SrTiZn4Sb4 (P2/m)

This crystal was modelled from SrZrZn4Sb4 (P2/m; itself made from EuCd2Sb2 by substitution) by replacing Zr by Ti.

VASP relaxed the cell in PBEsol, with PBE PAW potentials (Ti_sv, Zn, Sr_sv, Sb), a 450 eV cutoff, Gaussian smearing of 0.1 eV.

Computing times, on virtual CPUs of a shared server
Method | k-points | One run
PBEsol (VASP) | 4×7×4 | 4.3 min on 1 CPU
One run is the wall time to compute the 10-atom cell from scratch, at fixed geometry with those k-points, plus any analysis of its bands, orbitals and charges, which differs between methods.

An atom moved by 1.3 Å as the cell relaxed, so its bonds may not be those that it was built with. The density of states is a broadened average over interpolated bands, and can be 20% or more from the value at the Fermi level itself.

data_SrTiZn4Sb4
_symmetry_space_group_name_H-M 'P2/m'
_symmetry_Int_Tables_number 10
_cell_length_a 6.658
_cell_length_b 4.781
_cell_length_c 7.001
_cell_angle_alpha 90
_cell_angle_beta 91.76
_cell_angle_gamma 90
loop_
_atom_site_label
_atom_site_fract_x
_atom_site_fract_y
_atom_site_fract_z
Zn1 0.5246 0 0.1821
Zn2 0.2914 0.5 0.2141
Sr1 0 0 0
Ti1 0 0.5 0.5
Sb1 0.2314 0 0.4383
Sb2 0.7179 0.5 0.1834

Method | Formation energy (eV/atom) | Volume per atom (Å³) | Density of states at E_F (states/eV per atom)
PBEsol | −0.205 | 22.28 | 0.47

It has no band gap in PBEsol. The machine-learned potential MACE-MPA-0 has no result, as it relaxes the crystal to another structure.